Relaxed structures: Pb2HfSnO6

In Pb2HfSnO6, every Hf atom was replaced by Zr or Nb. Each began in the structure of Pb2HfSnO6, and the atoms and the lattice relaxed within its symmetry.

Pb2HfSnO6 (P4mm), unstable to distortion according to a learned potential, relaxed in r2SCAN (VASP):
{"group": "P4mm", "cell": {"a": 5.791, "c": 4.157}, "sites": [["Hf", "1b", 0.5, 0.5, 0.5534], ["O", "1a", 0, 0, 0.0767], ["O", "1b", 0.5, 0.5, 0.0751], ["O", "4d", 0.2495, 0.2495, 0.608], ["Pb", "2c", 0, 0.5, 0.9936], ["Sn", "1a", 0, 0, 0.5636]]}

Pb2HfSnO6 (P4mm), unstable to distortion according to a learned potential, relaxed in rSCAN (VASP):
{"group": "P4mm", "cell": {"a": 5.767, "c": 4.148}, "sites": [["Hf", "1b", 0.5, 0.5, 0.5516], ["O", "1a", 0, 0, 0.0775], ["O", "1b", 0.5, 0.5, 0.0746], ["O", "4d", 0.2493, 0.2493, 0.6111], ["Pb", "2c", 0, 0.5, 0.9884], ["Sn", "1a", 0, 0, 0.5632]]}

Pb2ZrSnO6 (P4mm), unstable to distortion according to a learned potential, relaxed in rSCAN (VASP):
{"group": "P4mm", "cell": {"a": 5.791, "c": 4.186}, "sites": [["O", "1a", 0, 0, 0.0802], ["O", "1b", 0.5, 0.5, 0.0738], ["O", "4d", 0.2479, 0.2479, 0.615], ["Pb", "2c", 0, 0.5, 0.9825], ["Sn", "1a", 0, 0, 0.5631], ["Zr", "1b", 0.5, 0.5, 0.546]]}

Pb2NbSnO6 (P4mm), unstable to distortion according to a learned potential, relaxed in r2SCAN (VASP):
{"group": "P4mm", "cell": {"a": 5.846, "c": 4.242}, "sites": [["Nb", "1b", 0.5, 0.5, 0.5308], ["O", "1a", 0, 0, 0.061], ["O", "1b", 0.5, 0.5, 0.0956], ["O", "4d", 0.2642, 0.2642, 0.6261], ["Pb", "2c", 0, 0.5, 0.9732], ["Sn", "1a", 0, 0, 0.5498]]}

Pb2NbSnO6 (P4mm), unstable to distortion according to a learned potential, relaxed in PBEsol (VASP):
{"group": "P4mm", "cell": {"a": 5.828, "c": 4.224}, "sites": [["Nb", "1b", 0.5, 0.5, 0.5306], ["O", "1a", 0, 0, 0.0597], ["O", "1b", 0.5, 0.5, 0.0931], ["O", "4d", 0.2647, 0.2647, 0.6271], ["Pb", "2c", 0, 0.5, 0.9736], ["Sn", "1a", 0, 0, 0.5489]]}

Pb2NbSnO6 (P4mm), unstable to distortion according to a learned potential, relaxed in rSCAN (VASP):
{"group": "P4mm", "cell": {"a": 5.813, "c": 4.22}, "sites": [["Nb", "1b", 0.5, 0.5, 0.531], ["O", "1a", 0, 0, 0.0644], ["O", "1b", 0.5, 0.5, 0.0858], ["O", "4d", 0.2596, 0.2596, 0.6271], ["Pb", "2c", 0, 0.5, 0.9733], ["Sn", "1a", 0, 0, 0.5516]]}
